Relaxed structures: BaZnCdGa2

In BaZnCdGa2, a fraction x of the Zn atoms was replaced by Li. Every composition used one cell of 15 atoms with 3 of these sites, and the atoms and the lattice relaxed.

BaZnCdGa2 (C2), relaxed in r2SCAN:
{"group": "C2", "cell": {"a": 6.47, "b": 11.248, "c": 4.544, "beta": 134.6}, "sites": [["Ba", "2b", 0, 0.9998, 0.5], ["Cd", "2a", 0, 0.2499, 0], ["Ga", "2a", 0, 0.7516, 0], ["Ga", "2b", 0, 0.6155, 0.5], ["Zn", "2b", 0, 0.3832, 0.5]]}

BaZnCdGa2 (C2), relaxed in PBEsol:
{"group": "C2", "cell": {"a": 6.395, "b": 11.113, "c": 4.5, "beta": 134.7}, "sites": [["Ba", "2a", 0, 0.9997, 0], ["Cd", "2b", 0, 0.7501, 0.5], ["Ga", "2a", 0, 0.3858, 0], ["Ga", "2b", 0, 0.2478, 0.5], ["Zn", "2a", 0, 0.6167, 0]]}

BaLiCdGa2 (C2), relaxed in r2SCAN:
{"group": "C2", "cell": {"a": 6.537, "b": 11.497, "c": 4.548, "beta": 134.04}, "sites": [["Ba", "2a", 0, 0.0013, 0], ["Cd", "2b", 0, 0.2448, 0.5], ["Ga", "2a", 0, 0.6221, 0], ["Ga", "2b", 0, 0.7507, 0.5], ["Li", "2a", 0, 0.3809, 0]]}

BaLiCdGa2 (C2), relaxed in PBEsol:
{"group": "C2", "cell": {"a": 6.454, "b": 11.342, "c": 4.496, "beta": 134.12}, "sites": [["Ba", "2a", 0, 0.002, 0], ["Cd", "2b", 0, 0.2458, 0.5], ["Ga", "2a", 0, 0.6198, 0], ["Ga", "2b", 0, 0.7508, 0.5], ["Li", "2a", 0, 0.3815, 0]]}
